Crystal record: PdO2F (C2221)

This crystal was built from NiO2F (C2221) by replacing Ni by Pd.

Structure relaxed by r2SCAN in our DFT code. Also run on that structure: RPA@r2SCAN (VASP). Relaxed separately: the hybrid HSE06 (our DFT code) and PBEsol (our DFT code).

Computing times, on virtual CPUs of a shared AMD EPYC server
Method | k-points | One run
r2SCAN (our DFT code) | 10×10×8 | 2 min on 1 CPU
PBEsol (our DFT code) | 10×10×8 | 72 s on 1 CPU
TM (VASP) | 10×10×8 | not given
r2SCAN (our DFT code, second run) | 10×10×8 | 1.7 min on 2 CPUs
HSE06 (our DFT code) | 8×8×7 | 3.1 min on 6 CPUs
RPA@r2SCAN (VASP) | n/a | not given
PBEsol+DMFT (w2dynamics) | 10×10×8 | not given
One run is the wall time to compute the 8-atom cell from scratch, at fixed geometry with those k-points, plus any analysis of its bands, orbitals and charges, which differs between methods. The RPA's time for a cell covers about twenty starts of its program, on the primitive cell and several k-meshes, which count as one run. DMFT's k-points and times are for primitive cells, which can have fewer atoms, and one run covers its bands and all the iterations of its loop.

The RPA's numerical error is about 5 meV per atom in a crystal with a clear gap and 15 in one without, or at times three times that, so it doesn't resolve smaller differences. HSE06 tends to make a metal's bands too wide and its moments too large, so a GGA is often nearer to measurement. The density of states is a broadened average over interpolated bands, and can be 20% or more from the value at the Fermi level itself.

The crystal is orthorhombic, C2221 (No. 20), with a = 5.639 Å, b = 6.444 Å, c = 5.064 Å. Its sites are O 8c (0.151, 0.399, 0.480); F 4a (0.851, 0, 0); Pd 4b (0, 0.213, 3/4).

Property | Method and value
Formation energy (eV/atom) | r2SCAN gives −0.566, HSE06 gives −0.345, PBEsol gives −0.528, RPA@r2SCAN gives −0.393
Volume per atom (Å³) | r2SCAN gives 11.50, HSE06 gives 11.89, PBEsol gives 11.43
Bulk modulus (GPa) | PBEsol gives 76
Density of states at E_F (states/eV per atom) | r2SCAN gives 0.46, HSE06 gives 0.42, PBEsol gives 0.48
Shear modulus (GPa) | PBEsol gives 28
Debye temperature from elasticity (K) | PBEsol gives 331

It has no band gap in r2SCAN, and the states at the Fermi level are mainly Pd d and O p. It has none in HSE06 either. The machine-learned potential PET-OMat-S disagrees on the bulk modulus, giving 40 GPa. Local-orbital vdW-DF-C09 in the program SIESTA disagrees on the formation energy, giving −0.827 eV/atom. The hybrid HSE06 in the program VASP has no result, as it failed a test of convergence. Dynamical mean-field theory (PBEsol+DMFT in w2dynamics; U = 5.2 eV and J = 0.7 eV on Pd d; a static U of 12 eV on F p and 8 eV on O p) describes the paramagnet at 600 K. Such results depend on U and J, and some true Mott insulators stay metals. The paramagnet is a bad metal, in which d electrons of Pd scatter too strongly to form quasiparticles, so it has no mass enhancement. It has unscreened d moments of up to 0.7 μB.

At 0 K, r2SCAN finds no imaginary vibration at the zone centre.